Relaxed structures: Ag4TeSe5

In Ag4TeSe5, every Ag atom was replaced by Cu or Au. Each began in the structure of Ag4TeSe5, and the atoms and the lattice relaxed within its symmetry.

Ag4TeSe5 (I4/m), relaxed in BEEF-vdW (VASP):
{"group": "I4/m", "cell": {"a": 9.053, "c": 5.666}, "sites": [["Ag", "8h", 0.1049, 0.7038, 0.5], ["Se", "2b", 0, 0, 0.5], ["Se", "8h", 0.0868, 0.701, 0], ["Te", "2a", 0, 0, 0]]}

Cu4TeSe5 (I4/m), unstable to distortion according to a learned potential, relaxed in PBEsol (VASP):
{"group": "I4/m", "cell": {"a": 8.194, "c": 5.369}, "sites": [["Cu", "8h", 0.1115, 0.7006, 0.5], ["Se", "2b", 0, 0, 0.5], ["Se", "8h", 0.1087, 0.6789, 0], ["Te", "2a", 0, 0, 0]]}

Cu4TeSe5 (I4/m), unstable to distortion according to a learned potential, relaxed in BEEF-vdW (VASP):
{"group": "I4/m", "cell": {"a": 8.435, "c": 5.526}, "sites": [["Cu", "8h", 0.1103, 0.7, 0.5], ["Se", "2b", 0, 0, 0.5], ["Se", "8h", 0.1071, 0.6832, 0], ["Te", "2a", 0, 0, 0]]}

Au4TeSe5 (I4/m), unstable to distortion according to a learned potential, relaxed in PBEsol (VASP) (doubtful: two programs disagree under PBEsol):
{"group": "I4/m", "cell": {"a": 8.636, "c": 5.546}, "sites": [["Au", "8h", 0.1054, 0.7018, 0.5], ["Se", "2b", 0, 0, 0.5], ["Se", "8h", 0.1066, 0.6848, 0], ["Te", "2a", 0, 0, 0]]}

Au4TeSe5 (I4/m), unstable to distortion according to a learned potential, relaxed in BEEF-vdW (VASP):
{"group": "I4/m", "cell": {"a": 8.893, "c": 5.718}, "sites": [["Au", "8h", 0.1038, 0.701, 0.5], ["Se", "2b", 0, 0, 0.5], ["Se", "8h", 0.0996, 0.6907, 0], ["Te", "2a", 0, 0, 0]]}

Au4TeSe5 (I4/m), held on the lattice of Ag4TeSe5, relaxed in r2SCAN (VASP):
{"group": "I4/m", "cell": {"a": 8.86, "c": 5.569}, "sites": [["Au", "8h", 0.1033, 0.7012, 0.5], ["Se", "2b", 0, 0, 0.5], ["Se", "8h", 0.1081, 0.6869, 0], ["Te", "2a", 0, 0, 0]]}

Au4TeSe5 (I4/m), held on the lattice of Ag4TeSe5, relaxed in PBEsol (VASP):
{"group": "I4/m", "cell": {"a": 8.693, "c": 5.533}, "sites": [["Au", "8h", 0.105, 0.7017, 0.5], ["Se", "2b", 0, 0, 0.5], ["Se", "8h", 0.1073, 0.6848, 0], ["Te", "2a", 0, 0, 0]]}

Au4TeSe5 (I4/m), held on the lattice of Ag4TeSe5, relaxed in BEEF-vdW (VASP):
{"group": "I4/m", "cell": {"a": 9.058, "c": 5.664}, "sites": [["Au", "8h", 0.1018, 0.7024, 0.5], ["Se", "2b", 0, 0, 0.5], ["Se", "8h", 0.0839, 0.6956, 0], ["Te", "2a", 0, 0, 0]]}
